Relaxed structures: Fe2NiAlC

In Fe2NiAlC, every Ni atom was replaced by Co, Cu, Pd or Pt. Each began in the structure of Fe2NiAlC, and the atoms and the lattice relaxed within its symmetry.

Fe2NiAlC (P4/mmm), spin-polarized, relaxed in LDA (our DFT code):
{"group": "P4/mmm", "cell": {"a": 3.668, "c": 3.68}, "sites": [["Al", "1c", 0.5, 0.5, 0], ["C", "1b", 0, 0, 0.5], ["Fe", "2e", 0, 0.5, 0.5], ["Ni", "1a", 0, 0, 0]]}

Fe2NiAlC (P4/mmm), spin-polarized, relaxed in MS-PBEl (VASP):
{"group": "P4/mmm", "cell": {"a": 3.726, "c": 3.773}, "sites": [["Al", "1c", 0.5, 0.5, 0], ["C", "1b", 0, 0, 0.5], ["Fe", "2e", 0, 0.5, 0.5], ["Ni", "1a", 0, 0, 0]]}

Fe2NiAlC (P4/mmm), spin-polarized, relaxed in r2SCAN (our DFT code) (doubtful):
{"group": "P4/mmm", "cell": {"a": 3.768, "c": 3.795}, "sites": [["Al", "1c", 0.5, 0.5, 0], ["C", "1b", 0, 0, 0.5], ["Fe", "2e", 0, 0.5, 0.5], ["Ni", "1a", 0, 0, 0]]}

Fe2NiAlC (P4/mmm), spin-polarized, relaxed in HSE06 (our DFT code) (doubtful):
{"group": "P4/mmm", "cell": {"a": 3.807, "c": 3.829}, "sites": [["Al", "1c", 0.5, 0.5, 0], ["C", "1b", 0, 0, 0.5], ["Fe", "2e", 0, 0.5, 0.5], ["Ni", "1a", 0, 0, 0]]}

Fe2CoAlC (P4/mmm), spin-polarized, relaxed in LDA (our DFT code) (doubtful):
{"group": "P4/mmm", "cell": {"a": 3.66, "c": 3.637}, "sites": [["Al", "1c", 0.5, 0.5, 0], ["C", "1b", 0, 0, 0.5], ["Co", "1a", 0, 0, 0], ["Fe", "2e", 0, 0.5, 0.5]]}

Fe2CoAlC (P4/mmm), spin-polarized, relaxed in r2SCAN (our DFT code) (doubtful):
{"group": "P4/mmm", "cell": {"a": 3.774, "c": 3.786}, "sites": [["Al", "1c", 0.5, 0.5, 0], ["C", "1b", 0, 0, 0.5], ["Co", "1a", 0, 0, 0], ["Fe", "2e", 0, 0.5, 0.5]]}

Fe2CoAlC (P4/mmm), spin-polarized, relaxed in HSE06 (our DFT code) (doubtful):
{"group": "P4/mmm", "cell": {"a": 3.826, "c": 3.806}, "sites": [["Al", "1c", 0.5, 0.5, 0], ["C", "1b", 0, 0, 0.5], ["Co", "1a", 0, 0, 0], ["Fe", "2e", 0, 0.5, 0.5]]}

Fe2CuAlC (P4/mmm), spin-polarized, relaxed in LDA (our DFT code):
{"group": "P4/mmm", "cell": {"a": 3.677, "c": 3.76}, "sites": [["Al", "1c", 0.5, 0.5, 0], ["C", "1b", 0, 0, 0.5], ["Cu", "1a", 0, 0, 0], ["Fe", "2e", 0, 0.5, 0.5]]}

Fe2CuAlC (P4/mmm), spin-polarized, relaxed in r2SCAN (our DFT code) (doubtful):
{"group": "P4/mmm", "cell": {"a": 3.81, "c": 3.838}, "sites": [["Al", "1c", 0.5, 0.5, 0], ["C", "1b", 0, 0, 0.5], ["Cu", "1a", 0, 0, 0], ["Fe", "2e", 0, 0.5, 0.5]]}

Fe2CuAlC (P4/mmm), spin-polarized, relaxed in HSE06 (our DFT code) (doubtful):
{"group": "P4/mmm", "cell": {"a": 3.87, "c": 3.868}, "sites": [["Al", "1c", 0.5, 0.5, 0], ["C", "1b", 0, 0, 0.5], ["Cu", "1a", 0, 0, 0], ["Fe", "2e", 0, 0.5, 0.5]]}

Fe2PdAlC (P4/mmm), spin-polarized, unstable to distortion according to a learned potential, relaxed in LDA (our DFT code) (doubtful):
{"group": "P4/mmm", "cell": {"a": 3.681, "c": 4.069}, "sites": [["Al", "1c", 0.5, 0.5, 0], ["C", "1b", 0, 0, 0.5], ["Fe", "2e", 0, 0.5, 0.5], ["Pd", "1a", 0, 0, 0]]}

Fe2PdAlC (P4/mmm), spin-polarized, unstable to distortion according to a learned potential, relaxed in r2SCAN (our DFT code) (doubtful):
{"group": "P4/mmm", "cell": {"a": 3.782, "c": 4.196}, "sites": [["Al", "1c", 0.5, 0.5, 0], ["C", "1b", 0, 0, 0.5], ["Fe", "2e", 0, 0.5, 0.5], ["Pd", "1a", 0, 0, 0]]}

Fe2PdAlC (P4/mmm), spin-polarized, unstable to distortion according to a learned potential, relaxed in HSE06 (our DFT code) (doubtful):
{"group": "P4/mmm", "cell": {"a": 3.816, "c": 4.211}, "sites": [["Al", "1c", 0.5, 0.5, 0], ["C", "1b", 0, 0, 0.5], ["Fe", "2e", 0, 0.5, 0.5], ["Pd", "1a", 0, 0, 0]]}

Fe2PtAlC (P4/mmm), spin-polarized, unstable to distortion according to a learned potential, relaxed in LDA (our DFT code) (doubtful):
{"group": "P4/mmm", "cell": {"a": 3.707, "c": 4.032}, "sites": [["Al", "1c", 0.5, 0.5, 0], ["C", "1b", 0, 0, 0.5], ["Fe", "2e", 0, 0.5, 0.5], ["Pt", "1a", 0, 0, 0]]}

Fe2PtAlC (P4/mmm), spin-polarized, unstable to distortion according to a learned potential, relaxed in r2SCAN (our DFT code) (doubtful):
{"group": "P4/mmm", "cell": {"a": 3.81, "c": 4.181}, "sites": [["Al", "1c", 0.5, 0.5, 0], ["C", "1b", 0, 0, 0.5], ["Fe", "2e", 0, 0.5, 0.5], ["Pt", "1a", 0, 0, 0]]}

Fe2PtAlC (P4/mmm), spin-polarized, unstable to distortion according to a learned potential, relaxed in HSE06 (our DFT code) (doubtful):
{"group": "P4/mmm", "cell": {"a": 3.844, "c": 4.181}, "sites": [["Al", "1c", 0.5, 0.5, 0], ["C", "1b", 0, 0, 0.5], ["Fe", "2e", 0, 0.5, 0.5], ["Pt", "1a", 0, 0, 0]]}

Fe2PtAlC (P4/mmm), held on the lattice of Fe2NiAlC, spin-polarized, relaxed in PBEsol (VASP):
{"group": "P4/mmm", "cell": {"a": 3.706, "c": 3.735}, "sites": [["Al", "1c", 0.5, 0.5, 0], ["C", "1b", 0, 0, 0.5], ["Fe", "2e", 0, 0.5, 0.5], ["Pt", "1a", 0, 0, 0]]}

Fe2PtAlC (P4/mmm), held on the lattice of Fe2NiAlC, spin-polarized, relaxed in LDA (our DFT code) (doubtful):
{"group": "P4/mmm", "cell": {"a": 3.668, "c": 3.68}, "sites": [["Al", "1c", 0.5, 0.5, 0], ["C", "1b", 0, 0, 0.5], ["Fe", "2e", 0, 0.5, 0.5], ["Pt", "1a", 0, 0, 0]]}

Fe2PtAlC (P4/mmm), held on the lattice of Fe2NiAlC, spin-polarized, relaxed in r2SCAN (our DFT code) (doubtful):
{"group": "P4/mmm", "cell": {"a": 3.768, "c": 3.795}, "sites": [["Al", "1c", 0.5, 0.5, 0], ["C", "1b", 0, 0, 0.5], ["Fe", "2e", 0, 0.5, 0.5], ["Pt", "1a", 0, 0, 0]]}

Fe2PtAlC (P4/mmm), held on the lattice of Fe2NiAlC, spin-polarized, relaxed in HSE06 (our DFT code) (doubtful):
{"group": "P4/mmm", "cell": {"a": 3.807, "c": 3.829}, "sites": [["Al", "1c", 0.5, 0.5, 0], ["C", "1b", 0, 0, 0.5], ["Fe", "2e", 0, 0.5, 0.5], ["Pt", "1a", 0, 0, 0]]}
